Crystal record: TiTa2NbMo4 (R-3m)

The starting structure is that of TiWMo2 (Fm-3m), with half of the Ti replaced by Nb and W replaced by Ta in one ordered arrangement.

How was it computed?
We optimised the atoms and lattice with plane-wave r2SCAN in our DFT code, keeping the symmetry. We then ran the hybrid HSE06 (our DFT code) on the result. For comparison we relaxed it with PBEsol (our DFT code) and the machine-learned potential MACE-MPA-0.

Computing times, on virtual CPUs of a shared AMD EPYC server
Method | k-points | One run
r2SCAN (our DFT code) | 10×10×10 | 87 s on 1 CPU
r2SCAN (VASP) | 10×10×10 | not given
PBEsol (our DFT code) | 10×10×10 | 56 s on 1 CPU
r2SCAN+SOC (our DFT code) | 10×10×10 | 2.1 min on 2 CPUs
HSE06 (our DFT code) | 10×10×10 | 54 s on 16 CPUs
HSE12 (our DFT code) | 10×10×10 | 56 s on 16 CPUs
MACE-MPA-0 | n/a | under 1 s on 1 CPU
One run is the wall time to compute the 8-atom cell from scratch, at fixed geometry with those k-points, plus any analysis of its bands, orbitals and charges, which differs between methods.

HSE06 tends to make a metal's bands too wide and its moments too large, so a GGA is often nearer to measurement. The density of states is a broadened average over interpolated bands, and can be 20% or more from the value at the Fermi level itself.

Where are the atoms?
The crystal is trigonal, R-3m (No. 166, hexagonal axes), with a = 4.533 Å, c = 22.143 Å. Its sites are Ti 3b (0, 0, 1/2); Nb 3a (0, 0, 0); Mo 6c (0, 0, 0.3747), 6c (0, 0, 0.1246); Ta 6c (0, 0, 0.2483).

What does the calculation predict?
Property | Method and value
Formation energy (eV/atom) | r2SCAN gives −0.137, PBEsol gives −0.142, MACE-MPA-0 gives −0.140
Volume per atom (Å³) | r2SCAN gives 16.42, PBEsol gives 16.06, MACE-MPA-0 gives 16.77
Bulk modulus (GPa) | PBEsol gives 227, MACE-MPA-0 gives 224
Density of states at E_F (states/eV per atom) | r2SCAN gives 0.96, HSE06 gives 0.86, PBEsol gives 0.92
Shear modulus (GPa) | PBEsol gives 62, MACE-MPA-0 gives 60
Debye temperature from elasticity (K) | PBEsol gives 310, MACE-MPA-0 gives 308
Highest phonon at Γ (cm⁻¹) | PBEsol gives 265, MACE-MPA-0 gives 225

It has no band gap in r2SCAN. It has none in HSE06 or HSE12 either.

What is known of its stability?
At 0 K, PBEsol finds no imaginary vibration at the zone centre.